Crystal record: Y4ScSb5 (I4/m)

The starting structure is a calculated one from the Alexandria database (agm006088690).

Method
Structure relaxed by r2SCAN in our DFT code. Relaxed separately: PBEsol (our DFT code) and the machine-learned potential SevenNet-l3i5.

Computing times, on virtual CPUs of a shared AMD EPYC server
Method | k-points | One run
r2SCAN (our DFT code) | 6×6×6 | 84 s on 1 CPU
r2SCAN (VASP) | 6×6×6 | not given
PBEsol (our DFT code) | 6×6×6 | 46 s on 1 CPU
HSE06 (our DFT code) | 6×6×6 | 45 s on 12 CPUs
SevenNet-l3i5 | n/a | under 1 s on 1 CPU
One run is the wall time to compute the 10-atom cell from scratch, at fixed geometry with those k-points, plus any analysis of its bands, orbitals and charges, which differs between methods.

The density of states is a broadened average over interpolated bands, and can be 20% or more from the value at the Fermi level itself.

Structure
The crystal is tetragonal (I4/m). Its primitive cell in extended XYZ format, in Å:
10
Lattice="-4.8574 4.8574 3.0788 4.8574 -4.8574 3.0788 4.8574 4.8574 -3.0788" pbc="T T T"
Sc 0 0 0
Y 3.916 1.937 0
Y 0.941 2.92 3.079
Y 1.937 5.799 0
Y 2.92 -0.941 3.079
Sb 0 0 3.079
Sb 6.877 0.952 0
Sb -2.02 3.905 3.079
Sb 0.952 2.838 0
Sb 3.905 2.02 3.079

Properties
Formation energy (eV/atom): r2SCAN gives −1.347, PBEsol gives −1.151, SevenNet-l3i5 gives −1.116
Volume per atom (Å³): r2SCAN gives 29.06, PBEsol gives 27.80, SevenNet-l3i5 gives 29.05
Bulk modulus (GPa): PBEsol gives 67, SevenNet-l3i5 gives 61
Density of states at E_F (states/eV per atom): r2SCAN gives 0.12, PBEsol gives 0.16
Shear modulus (GPa): PBEsol gives 37, SevenNet-l3i5 gives 28
Debye temperature from elasticity (K): PBEsol gives 271, SevenNet-l3i5 gives 238
Highest phonon at Γ (cm⁻¹): PBEsol gives 196, SevenNet-l3i5 gives 179

It has no band gap in r2SCAN, and the states at the Fermi level are mainly Y d and Sb p. It has none in HSE06 either.

Stability
At 0 K, PBEsol finds no imaginary vibration at the zone centre.